Relaxed structures: Hf3Ge2

The amount of Co in Hf3Ge2 was varied, by putting it in place of one Hf atom (6-fold site) in cells of 20 and 10 atoms. In each cell the atoms and the lattice relaxed.

Hf3Ge2 (P4/mbm), relaxed in optB88-vdW (VASP):
{"group": "P4/mbm", "cell": {"a": 7.149, "c": 3.688}, "sites": [["Ge", "4g", 0.1317, 0.3683, 0], ["Hf", "2a", 0, 0, 0], ["Hf", "4h", 0.1698, 0.6698, 0.5]]}

Hf3Ge2 (P4/mbm), relaxed in r2SCAN+SOC (our DFT code):
{"group": "P4/mbm", "cell": {"a": 7.11, "c": 3.702}, "sites": [["Ge", "4g", 0.1308, 0.3692, 0], ["Hf", "2a", 0, 0, 0], ["Hf", "4h", 0.1698, 0.6698, 0.5]]}

Co substituting for Hf (6-fold site) in Hf3Ge2 (P4/mbm), 8.33% Co, relaxed in r2SCAN (our DFT code):
{"group": "Imm2", "cell": {"a": 7.184, "b": 10.1, "c": 10.077}, "sites": [["Co", "2a", 0, 0, 0.3682], ["Ge", "4c", 0.217, 0, 0.143], ["Ge", "4c", 0.245, 0.5, 0.3676], ["Ge", "8e", 0.2429, 0.1295, 0.494], ["Hf", "2a", 0, 0, 0.6704], ["Hf", "2b", 0, 0.5, 0.1606], ["Hf", "2b", 0, 0.5, 0.8248], ["Hf", "4d", 0, 0.1714, 0.9863], ["Hf", "4d", 0, 0.3371, 0.5073], ["Hf", "8e", 0.2424, 0.2502, 0.2479]]}

Co substituting for Hf (6-fold site) in Hf3Ge2 (P4/mbm), 8.33% Co, relaxed in PBEsol (our DFT code):
{"group": "Imm2", "cell": {"a": 7.061, "b": 10.081, "c": 10.033}, "sites": [["Co", "2a", 0, 0, 0.3645], ["Ge", "4c", 0.2119, 0, 0.1438], ["Ge", "4c", 0.2437, 0.5, 0.3683], ["Ge", "8e", 0.2413, 0.1293, 0.4937], ["Hf", "2a", 0, 0, 0.6721], ["Hf", "2b", 0, 0.5, 0.1596], ["Hf", "2b", 0, 0.5, 0.8242], ["Hf", "4d", 0, 0.173, 0.9847], ["Hf", "4d", 0, 0.338, 0.5096], ["Hf", "8e", 0.2414, 0.2505, 0.2479]]}

Co substituting for Hf (6-fold site) in Hf3Ge2 (P4/mbm), 8.33% Co, relaxed in r2SCAN+SOC (our DFT code):
{"group": "Imm2", "cell": {"a": 7.18, "b": 10.092, "c": 10.07}, "sites": [["Co", "2a", 0, 0, 0.368], ["Ge", "4c", 0.2172, 0, 0.143], ["Ge", "4c", 0.245, 0.5, 0.3674], ["Ge", "8e", 0.243, 0.1296, 0.494], ["Hf", "2a", 0, 0, 0.6703], ["Hf", "2b", 0, 0.5, 0.1604], ["Hf", "2b", 0, 0.5, 0.8249], ["Hf", "4d", 0, 0.1712, 0.9864], ["Hf", "4d", 0, 0.3372, 0.5073], ["Hf", "8e", 0.242, 0.2502, 0.248]]}

Co substituting for Hf (6-fold site) in Hf3Ge2 (P4/mbm), 8.33% Co, relaxed in HSE06 (our DFT code):
{"group": "Imm2", "cell": {"a": 7.176, "b": 10.126, "c": 10.099}, "sites": [["Co", "2b", 0, 0.5, 0.1341], ["Ge", "4c", 0.2131, 0.5, 0.3546], ["Ge", "4c", 0.2446, 0, 0.132], ["Ge", "8e", 0.2409, 0.3708, 0.0073], ["Hf", "2a", 0, 0, 0.3403], ["Hf", "2a", 0, 0, 0.6749], ["Hf", "2b", 0, 0.5, 0.8284], ["Hf", "4d", 0, 0.1615, 0.9911], ["Hf", "4d", 0, 0.3282, 0.5143], ["Hf", "8e", 0.242, 0.2492, 0.2522]]}

Co substituting for Hf (6-fold site) in Hf3Ge2 (P4/mbm), 16.7% Co, relaxed in r2SCAN (our DFT code):
10
Lattice="0 0 3.5712 7.06 -0.0696 0 -0.0696 7.06 0" pbc="T T T"
Hf 7.056 -0.009 0
Ge 4.434 0.869 0
Ge 0.958 2.742 0
Hf 3.556 3.492 0
Ge 6.237 4.453 0
Ge 2.372 5.937 0
Hf 2.331 1.177 1.786
Hf 5.892 2.327 1.786
Co 1.008 4.573 1.786
Hf 4.672 5.826 1.786

Co substituting for Hf (6-fold site) in Hf3Ge2 (P4/mbm), 16.7% Co, relaxed in PBEsol (our DFT code):
10
Lattice="0 0 3.5423 7.0108 -0.1016 0 -0.1016 7.0108 0" pbc="T T T"
Hf 7.001 -0.032 0
Ge 4.385 0.829 0
Ge 0.94 2.725 0
Hf 3.524 3.445 0
Ge 6.179 4.395 0
Ge 2.326 5.882 0
Hf 2.291 1.158 1.771
Hf 5.836 2.28 1.771
Co 1.008 4.564 1.771
Hf 4.612 5.746 1.771

Co substituting for Hf (6-fold site) in Hf3Ge2 (P4/mbm), 16.7% Co, relaxed in optB88-vdW (VASP):
10
Lattice="0 0 3.5813 7.0843 -0.0805 0 -0.0805 7.0843 0" pbc="T T T"
Hf 7.081 -0.017 0
Ge 4.452 0.869 0
Ge 0.962 2.739 0
Hf 3.565 3.498 0
Ge 6.24 4.464 0
Ge 2.366 5.948 0
Hf 2.335 1.181 1.791
Hf 5.909 2.327 1.791
Co 1.007 4.59 1.791
Hf 4.683 5.837 1.791

Co substituting for Hf (6-fold site) in Hf3Ge2 (P4/mbm), 16.7% Co, relaxed in r2SCAN+SOC (our DFT code):
10
Lattice="0 0 3.5691 7.0557 -0.0672 0 -0.0672 7.0557 0" pbc="T T T"
Hf 7.053 -0.007 0
Ge 4.434 0.872 0
Ge 0.959 2.738 0
Hf 3.554 3.491 0
Ge 6.232 4.453 0
Ge 2.373 5.935 0
Hf 2.332 1.176 1.785
Hf 5.89 2.328 1.785
Co 1.008 4.569 1.785
Hf 4.67 5.826 1.785

Co substituting for Hf (6-fold site) in Hf3Ge2 (P4/mbm), 16.7% Co, relaxed in HSE06 (our DFT code):
10
Lattice="0 0 3.552 7.0887 -0.0631 0 -0.0631 7.0887 0" pbc="T T T"
Hf 7.078 0.004 0
Ge 4.45 0.874 0
Ge 0.973 2.769 0
Hf 3.58 3.502 0
Ge 6.282 4.486 0
Ge 2.362 5.938 0
Hf 2.35 1.176 1.776
Hf 5.914 2.338 1.776
Co 1.026 4.602 1.776
Hf 4.689 5.863 1.776
